Relaxed structures: FeCo6Pt

Biaxial strain was applied to FeCo6Pt in the (110) plane. Positive strain is tensile. The atoms and the rest of the lattice relaxed, so that the only stress is the imposed one.

FeCo6Pt (P4/mmm), spin-polarized, relaxed in PBEsol (GPAW):
{"group": "P4/mmm", "cell": {"a": 3.561, "c": 7.109}, "sites": [["Co", "1c", 0.5, 0.5, 0], ["Co", "1d", 0.5, 0.5, 0.5], ["Co", "4i", 0, 0.5, 0.2419], ["Fe", "1a", 0, 0, 0], ["Pt", "1b", 0, 0, 0.5]]}

FeCo6Pt (P4/mmm), -1.5% biaxial strain in the (110) plane, spin-polarized, relaxed in PBEsol (GPAW):
{"group": "Cmmm", "cell": {"a": 4.96, "b": 5.094, "c": 7.002}, "sites": [["Co", "2b", 0, 0.5, 0], ["Co", "2c", 0, 0.5, 0.5], ["Co", "8m", 0.25, 0.25, 0.2413], ["Fe", "2a", 0, 0, 0], ["Pt", "2d", 0, 0, 0.5]]}

FeCo6Pt (P4/mmm), -0.75% biaxial strain in the (110) plane, spin-polarized, relaxed in PBEsol (GPAW):
{"group": "Cmmm", "cell": {"a": 4.998, "b": 5.064, "c": 7.055}, "sites": [["Co", "2b", 0, 0.5, 0], ["Co", "2c", 0, 0.5, 0.5], ["Co", "8m", 0.25, 0.25, 0.2416], ["Fe", "2a", 0, 0, 0], ["Pt", "2d", 0, 0, 0.5]]}

FeCo6Pt (P4/mmm), +0.75% biaxial strain in the (110) plane, spin-polarized, relaxed in PBEsol (GPAW):
{"group": "Cmmm", "cell": {"a": 5.009, "b": 5.073, "c": 7.162}, "sites": [["Co", "2b", 0, 0.5, 0], ["Co", "2c", 0, 0.5, 0.5], ["Co", "8m", 0.25, 0.25, 0.2422], ["Fe", "2a", 0, 0, 0], ["Pt", "2d", 0, 0, 0.5]]}

FeCo6Pt (P4/mmm), +1.5% biaxial strain in the (110) plane, spin-polarized, relaxed in PBEsol (GPAW):
{"group": "Cmmm", "cell": {"a": 4.985, "b": 5.111, "c": 7.215}, "sites": [["Co", "2b", 0, 0.5, 0], ["Co", "2c", 0, 0.5, 0.5], ["Co", "8m", 0.25, 0.25, 0.2425], ["Fe", "2a", 0, 0, 0], ["Pt", "2d", 0, 0, 0.5]]}

FeCo6Pt (P4/mmm), +1.5% biaxial strain in the (110) plane, other dimensions held, spin-polarized, relaxed in PBEsol (GPAW):
{"group": "Cmmm", "cell": {"a": 5.035, "b": 5.111, "c": 7.215}, "sites": [["Co", "2b", 0, 0.5, 0], ["Co", "2c", 0, 0.5, 0.5], ["Co", "8m", 0.25, 0.25, 0.2426], ["Fe", "2a", 0, 0, 0], ["Pt", "2d", 0, 0, 0.5]]}
